SrCdZn2Si2 (P-3m1)

This crystal was derived from SrMgZn2Si2 (P-3m1) by replacing Mg by Cd.

The geometry is from PBEsol (420 eV cutoff) under symmetry constraints. Values from the hybrid HSE06 follow a separate relaxation.

Computing times, on virtual CPUs of a shared AMD EPYC server
Method | k-points | One run
PBEsol | 11×11×5 | 27 s on 1 CPU
r2SCAN | 11×11×5 | 36 s on 1 CPU
HSE06 | 9×9×4 | 42 s on 4 CPUs
One run is the wall time to compute the 6-atom cell from scratch, at fixed geometry with those k-points, plus any analysis of its bands, orbitals and charges, which differs between methods.

The plasma energy is the unscreened one, from the bands' slopes on the Fermi surface, which was sampled on a fine grid of its own, and not on the k-mesh. It is not the plasmon's energy, which is shifted by transitions between bands. Among metals that have been measured, Drude fits to optical data mostly come within 10% of such values for simple and noble metals. They are up to about 40% lower for transition metals and their compounds, and lower still for strongly correlated ones. The mean over directions is a root mean square. The resistivity is only the part that phonons cause in a perfect, ordered crystal, by the Boltzmann equation with harmonic phonons and no thermal expansion. In tests, half of 74 compounds measured 1.1 to 2 times r2SCAN's value, or 1.2 to 2.1 times PBEsol's, in part from their defects. A quarter measured more, carbides often several times as much, and a few about a third less than was computed. The mean over directions is the inverse of the mean conductivity, and is near a polycrystal's value. HSE06 tends to make a metal's bands too wide and its moments too large, so a GGA is often nearer to measurement.

Method | Formation energy (eV/atom) | Volume per atom (Å³) | Resistivity from phonons at 300 K (mean over directions), in μΩ cm | Drude plasma energy (mean over directions), in eV
PBEsol | −0.137 | 19.77 | 46.6 | 3.18
HSE06 | −0.109 | 20.84 | n/a | n/a

It has no band gap in PBEsol. It has none in HSE06 either.

At 0 K, PBEsol finds no imaginary vibration in a supercell of 192 atoms.

Trigonal, P-3m1 (No. 164), with a = 4.229 Å, c = 7.658 Å
Cd 1b (0, 0, 1/2)
Si 2d (2/3, 1/3, 0.265)
Zn 2d (1/3, 2/3, 0.299)
Sr 1a (0, 0, 0)